Relaxed structures: CoNi2Si6

Films of CoNi2Si6 with (11-20) faces were cut to different thicknesses. Each has the bulk's composition, and bare surfaces. Indices refer to the conventional cell of the ordered crystal (P-3m1). On the cubic axes of the simpler crystal in which Co and Ni aren't told apart, (11-20) is of the type {110}. The in-plane lattice was held at the bulk's, and all atoms relaxed.

CoNi2Si6 (P-3m1), relaxed in PBE (GPAW):
{"group": "P-3m1", "cell": {"a": 3.828, "c": 9.353}, "sites": [["Co", "1b", 0, 0, 0.5], ["Ni", "2d", "1/3", "2/3", 0.8341], ["Si", "2c", 0, 0, 0.2549], ["Si", "2d", "1/3", "2/3", 0.085], ["Si", "2d", "1/3", "2/3", 0.5784]]}

The (11-20) surface of CoNi2Si6 (P-3m1), 7.6 Å film, relaxed in PBE (GPAW):
36
Lattice="9.3533 0 0 0 6.6298 0 0 0 18.7302" pbc="T T F"
Ni 1.555 1.086 6.442
Ni 7.798 5.544 6.442
Si 3.964 1.059 6.494
Si 8.488 1.201 6.466
Si 7.03 3.244 6.495
Co 4.677 3.315 6.469
Si 2.323 3.386 6.495
Si 0.865 5.429 6.466
Si 5.389 5.571 6.494
Si 6.983 0.012 8.338
Si 0.8 2.193 8.317
Si 8.553 4.436 8.317
Si 2.371 6.618 8.338
Si 5.411 2.23 8.362
Si 3.942 4.4 8.362
Co 4.677 0 8.464
Ni 7.811 2.218 8.512
Ni 1.542 4.412 8.512
Ni 1.542 1.097 10.218
Ni 7.811 5.533 10.218
Co 4.677 3.315 10.266
Si 3.942 1.085 10.368
Si 8.553 1.121 10.414
Si 2.371 3.303 10.392
Si 6.983 3.327 10.392
Si 0.8 5.508 10.414
Si 5.411 5.545 10.368
Si 2.323 0.071 12.236
Si 5.389 2.256 12.236
Si 3.964 4.374 12.236
Si 7.03 6.559 12.236
Co 4.677 0 12.261
Si 0.865 2.114 12.265
Ni 7.798 2.229 12.288
Ni 1.555 4.401 12.288
Si 8.488 4.516 12.265
